Relaxed structures: InGaAl2O6

In InGaAl2O6, every O atom was replaced by S or Se. Each began in the structure of InGaAl2O6, and the atoms and the lattice relaxed within its symmetry.

InGaAl2S6 (Cm), relaxed in PBEsol:
{"group": "Cm", "cell": {"a": 15.907, "b": 3.681, "c": 7.052, "beta": 102.16}, "sites": [["Al", "2a", 0.0923, 0, 0.7984], ["Al", "2a", 0.4142, 0.5, 0.1991], ["Ga", "2a", 0.1535, 0.5, 0.3057], ["In", "2a", 0.3432, 0, 0.6794], ["S", "2a", 0.0106, 0.5, 0.7683], ["S", "2a", 0.1678, 0, 0.5541], ["S", "2a", 0.1756, 0, 0.1029], ["S", "2a", 0.3207, 0.5, 0.9118], ["S", "2a", 0.3252, 0.5, 0.4163], ["S", "2a", 0.4969, 0, 0.2641]]}

InGaAl2Se6 (Cm), unstable to distortion according to a learned potential, relaxed in PBEsol:
{"group": "Cm", "cell": {"a": 16.952, "b": 3.838, "c": 7.392, "beta": 101.6}, "sites": [["Al", "2a", 0.0917, 0, 0.7915], ["Al", "2a", 0.4152, 0.5, 0.1901], ["Ga", "2a", 0.1459, 0.5, 0.2925], ["In", "2a", 0.348, 0, 0.6669], ["Se", "2a", 0.0095, 0.5, 0.8069], ["Se", "2a", 0.1682, 0, 0.5481], ["Se", "2a", 0.1795, 0, 0.0957], ["Se", "2a", 0.3211, 0.5, 0.903], ["Se", "2a", 0.3241, 0.5, 0.4065], ["Se", "2a", 0.4967, 0, 0.2988]]}
